Relaxed structures: B2CTe

In B2CTe, one Te atom in 7 was replaced by Se or Bi. All runs used one cell of 28 atoms, in which the atoms and the lattice relaxed.

B2CTe (R3m), relaxed in rVV10:
{"group": "R3m", "cell": {"a": 3.106, "c": 18.704}, "sites": [["B", "3a", 0, 0, 0.089], ["B", "3a", 0, 0, 0.6625], ["C", "3a", 0, 0, 0.0043], ["Te", "3a", 0, 0, 0.4942]]}

Se substituting for Te in B2CTe (R3m), 1 in 7, relaxed in rVV10 (doubtful):
{"group": "R3", "cell": {"a": 8.193, "c": 18.542}, "sites": [["B", "3a", 0, 0, 0.1942], ["B", "3a", 0, 0, 0.7651], ["B", "9b", 0.0457, 0.8152, 0.4341], ["B", "9b", 0.0475, 0.8092, 0.8612], ["B", "9b", 0.1419, 0.4274, 0.1957], ["B", "9b", 0.1465, 0.4275, 0.7665], ["C", "3a", 0, 0, 0.8512], ["C", "9b", 0.0479, 0.8085, 0.5199], ["C", "9b", 0.144, 0.4289, 0.8524], ["Se", "3a", 0, 0, 0.3795], ["Te", "9b", 0.0516, 0.81, 0.0285], ["Te", "9b", 0.1422, 0.4245, 0.3617]]}
